Crystal record: TaNbCrN3 (P-6m2)

This crystal was modelled from TaNbVN3 (P3m1; itself made from NbN by substitution) by rearranging the V and Nb atoms into a pattern of space group P-6m2, then replacing V by Cr.

We optimised the atoms and lattice with plane-wave PBE in VASP, keeping the symmetry. For comparison we relaxed it with the machine-learned potential MACE-MPA-0.

Computing times, on virtual CPUs of a shared server
Method | k-points | One run
PBE (VASP) | 14×14×2 | 4 min on 4 CPUs
MACE-MPA-0 | n/a | under 1 s on 1 CPU
One run is the wall time to compute the 12-atom cell from scratch, at fixed geometry with those k-points, plus any analysis of its bands, orbitals and charges, which differs between methods.

The density of states is a broadened average over interpolated bands, and can be 20% or more from the value at the Fermi level itself. The spins were started parallel, and another order may lie lower.

The crystal is hexagonal, P-6m2 (No. 187), with a = 2.903 Å, c = 16.662 Å. Its sites are N 2i (2/3, 1/3, 0.2395), 2i (2/3, 1/3, 0.0860), 2i (2/3, 1/3, 0.4133); Cr 2g (0, 0, 0.1629); Nb 2g (0, 0, 0.3251); Ta 1a (0, 0, 0), 1b (0, 0, 1/2).

Property | PBE | MACE-MPA-0
Formation energy (eV/atom) | −0.834 | −0.793
Spin moment per atom (μB) | 0.12 | n/a
Volume per atom (Å³) | 10.13 | 10.32
Bulk modulus (GPa) | n/a | 275
Density of states within 0.4 eV of E_F (states/eV per atom) | 0.44 | n/a

It has no band gap in PBE, and the states at the Fermi level are mainly Cr d.

At 0 K, MACE-MPA-0 finds no imaginary vibration in a supercell of 48 atoms.